Relaxed structures: HfNbAl6

Films of HfNbAl6 with (010) faces were cut to different thicknesses. Each has the bulk's composition, and bare surfaces. Indices refer to the conventional cell of the ordered crystal (C2/m). On the tetragonal axes of the simpler crystal in which Nb and Hf aren't told apart, (010) is of the type {100}. The in-plane lattice was held at the bulk's, and all atoms relaxed.

The (010) surface of HfNbAl6 (C2/m), 3.9 Å film, relaxed in PBE:
16
Lattice="9.6106 -0.0003 0 -3.1645 7.1299 0 0 0 14.9455" pbc="T T F"
Hf 4.805 0 6.406
Al 6.016 2.689 6.405
Al 0.43 4.441 6.405
Al 8.484 1.646 6.518
Al -2.038 5.483 6.518
Al 2.116 0.942 6.648
Al 4.33 6.188 6.648
Nb 3.223 3.565 6.654
Nb 0 0 8.292
Al 1.107 2.623 8.298
Al 5.34 4.506 8.298
Al 4.35 1.918 8.428
Al 2.096 5.211 8.428
Al 6.818 0.876 8.54
Hf -1.582 3.565 8.54
Al -0.372 6.254 8.54

The (010) surface of HfNbAl6 (C2/m), 5.8 Å film, relaxed in PBE:
24
Lattice="9.6106 -0.0003 0 -3.1645 7.1299 0 0 0 16.8909" pbc="T T F"
Hf 4.805 0 6.407
Al 2.034 1.014 6.499
Al 8.565 1.621 6.519
Al 5.931 2.759 6.478
Al 0.515 4.37 6.478
Al -2.119 5.509 6.519
Al 4.412 6.116 6.499
Nb 3.223 3.565 6.597
Nb 0 0 8.445
Al 6.745 0.822 8.445
Al 4.032 1.8 8.445
Al 1.212 2.643 8.445
Hf -1.582 3.565 8.445
Al 5.234 4.486 8.445
Al 2.414 5.33 8.445
Al -0.299 6.307 8.445
Nb 3.223 3.565 10.294
Al 2.034 1.014 10.392
Al 8.565 1.621 10.372
Al 5.931 2.759 10.413
Al 0.515 4.37 10.413
Al -2.119 5.509 10.372
Al 4.412 6.116 10.392
Hf 4.805 0 10.483

The (010) surface of HfNbAl6 (C2/m), 7.8 Å film, relaxed in PBE:
32
Lattice="9.6106 -0.0003 0 -3.1645 7.1299 0 0 0 18.8364" pbc="T T F"
Al 8.287 1.496 6.404
Al -1.841 5.634 6.404
Hf 4.805 0 6.467
Al 2.06 1.055 6.49
Al 5.872 2.737 6.478
Al 0.574 4.393 6.478
Al 4.386 6.074 6.49
Nb 3.223 3.565 6.67
Hf -1.582 3.565 8.325
Nb 0 0 8.361
Al 1.225 2.644 8.44
Al 5.221 4.486 8.44
Al 6.755 0.826 8.478
Al 4.018 1.811 8.514
Al 2.428 5.319 8.514
Al -0.309 6.303 8.478
Al 8.816 1.753 10.323
Al -2.37 5.376 10.323
Al 1.998 0.921 10.397
Al 6.078 2.738 10.358
Al 0.368 4.391 10.358
Al 4.448 6.208 10.397
Hf 4.805 0 10.511
Nb 3.223 3.565 10.476
Nb 0 0 12.167
Al 1.163 2.51 12.346
Al 5.283 4.62 12.346
Al 6.962 0.828 12.358
Al 4.547 2.069 12.432
Hf -1.582 3.565 12.369
Al 1.9 5.061 12.432
Al -0.516 6.302 12.358

The (010) surface of HfNbAl6 (C2/m), 9.7 Å film, relaxed in PBE:
40
Lattice="9.6106 -0.0003 0 -3.1645 7.1299 0 0 0 20.7819" pbc="T T F"
Hf 4.805 0 6.421
Al 2.025 1.013 6.477
Al 8.56 1.604 6.468
Al 5.932 2.755 6.468
Al 0.514 4.374 6.468
Al -2.114 5.526 6.468
Al 4.421 6.117 6.477
Nb 3.223 3.565 6.617
Al 6.803 0.849 8.424
Al 4.015 1.814 8.431
Al 1.228 2.652 8.431
Hf -1.582 3.565 8.419
Al 5.218 4.477 8.431
Al 2.431 5.316 8.431
Al -0.357 6.28 8.424
Nb 0 0 8.458
Hf 4.805 0 10.391
Al 2.001 0.92 10.391
Al 8.832 1.737 10.391
Al 5.998 2.698 10.391
Nb 3.223 3.565 10.391
Al 0.448 4.431 10.391
Al -2.386 5.393 10.391
Al 4.445 6.21 10.391
Nb 0 0 12.324
Al 6.803 0.849 12.358
Al 4.015 1.814 12.351
Al 1.228 2.652 12.35
Hf -1.582 3.565 12.362
Al 5.218 4.477 12.35
Al 2.431 5.316 12.351
Al -0.357 6.28 12.358
Nb 3.223 3.565 14.165
Al 2.025 1.013 14.304
Al 8.56 1.604 14.313
Al 5.932 2.755 14.313
Al 0.514 4.374 14.313
Al -2.114 5.526 14.313
Al 4.421 6.117 14.304
Hf 4.805 0 14.361
